Relaxed structures: In7GaAs5Sb3

In In7GaAs5Sb3, every As atom was replaced by N or P. Each began in the structure of In7GaAs5Sb3, and the atoms and the lattice relaxed within its symmetry.

In7GaAs5Sb3 (R3m), relaxed in PBEsol:
{"group": "R3m", "cell": {"a": 4.383, "c": 85.993}, "sites": [["As", "3a", 0, 0, 0.0002], ["As", "3a", 0, 0, 0.1263], ["As", "3a", 0, 0, 0.2478], ["As", "3a", 0, 0, 0.7526], ["As", "3a", 0, 0, 0.8741], ["Ga", "3a", 0, 0, 0.1549], ["In", "3a", 0, 0, 0.0308], ["In", "3a", 0, 0, 0.2784], ["In", "3a", 0, 0, 0.4095], ["In", "3a", 0, 0, 0.531], ["In", "3a", 0, 0, 0.6571], ["In", "3a", 0, 0, 0.7833], ["In", "3a", 0, 0, 0.9048], ["Sb", "3a", 0, 0, 0.3767], ["Sb", "3a", 0, 0, 0.4981], ["Sb", "3a", 0, 0, 0.6244]]}

In7GaN5Sb3 (R3m), unstable to distortion according to a learned potential, relaxed in PBEsol:
{"group": "R3m", "cell": {"a": 3.516, "c": 91.843}, "sites": [["Ga", "3a", 0, 0, 0.1491], ["In", "3a", 0, 0, 0.0239], ["In", "3a", 0, 0, 0.2622], ["In", "3a", 0, 0, 0.4212], ["In", "3a", 0, 0, 0.5323], ["In", "3a", 0, 0, 0.6586], ["In", "3a", 0, 0, 0.7865], ["In", "3a", 0, 0, 0.8969], ["N", "3a", 0, 0, 0.1287], ["N", "3a", 0, 0, 0.237], ["N", "3a", 0, 0, 0.7637], ["N", "3a", 0, 0, 0.8723], ["N", "3a", 0, 0, 0], ["Sb", "3a", 0, 0, 0.3903], ["Sb", "3a", 0, 0, 0.5], ["Sb", "3a", 0, 0, 0.6272]]}

In7GaP5Sb3 (R3m), relaxed in PBEsol:
{"group": "R3m", "cell": {"a": 4.285, "c": 84.339}, "sites": [["Ga", "3a", 0, 0, 0.1541], ["In", "3a", 0, 0, 0.0303], ["In", "3a", 0, 0, 0.2771], ["In", "3a", 0, 0, 0.4107], ["In", "3a", 0, 0, 0.5315], ["In", "3a", 0, 0, 0.6576], ["In", "3a", 0, 0, 0.7836], ["In", "3a", 0, 0, 0.9045], ["P", "3a", 0, 0, 0.0002], ["P", "3a", 0, 0, 0.1261], ["P", "3a", 0, 0, 0.2471], ["P", "3a", 0, 0, 0.7532], ["P", "3a", 0, 0, 0.8742], ["Sb", "3a", 0, 0, 0.3774], ["Sb", "3a", 0, 0, 0.4981], ["Sb", "3a", 0, 0, 0.6243]]}

In7GaP5Sb3 (R3m), held on the lattice of In7GaAs5Sb3, relaxed in r2SCAN:
{"group": "R3m", "cell": {"a": 4.402, "c": 86.381}, "sites": [["Ga", "3a", 0, 0, 0.846], ["In", "3a", 0, 0, 0.0954], ["In", "3a", 0, 0, 0.2165], ["In", "3a", 0, 0, 0.3424], ["In", "3a", 0, 0, 0.4684], ["In", "3a", 0, 0, 0.5895], ["In", "3a", 0, 0, 0.7226], ["In", "3a", 0, 0, 0.9696], ["P", "3a", 0, 0, 0.1256], ["P", "3a", 0, 0, 0.2468], ["P", "3a", 0, 0, 0.7527], ["P", "3a", 0, 0, 0.8738], ["P", "3a", 0, 0, 0.9997], ["Sb", "3a", 0, 0, 0.3759], ["Sb", "3a", 0, 0, 0.502], ["Sb", "3a", 0, 0, 0.623]]}

In7GaP5Sb3 (R3m), held on the lattice of In7GaAs5Sb3, relaxed in PBEsol:
{"group": "R3m", "cell": {"a": 4.383, "c": 85.993}, "sites": [["Ga", "3a", 0, 0, 0.154], ["In", "3a", 0, 0, 0.0303], ["In", "3a", 0, 0, 0.2772], ["In", "3a", 0, 0, 0.4107], ["In", "3a", 0, 0, 0.5316], ["In", "3a", 0, 0, 0.6576], ["In", "3a", 0, 0, 0.7835], ["In", "3a", 0, 0, 0.9045], ["P", "3a", 0, 0, 0.0003], ["P", "3a", 0, 0, 0.1262], ["P", "3a", 0, 0, 0.2473], ["P", "3a", 0, 0, 0.7532], ["P", "3a", 0, 0, 0.8743], ["Sb", "3a", 0, 0, 0.3771], ["Sb", "3a", 0, 0, 0.498], ["Sb", "3a", 0, 0, 0.6241]]}
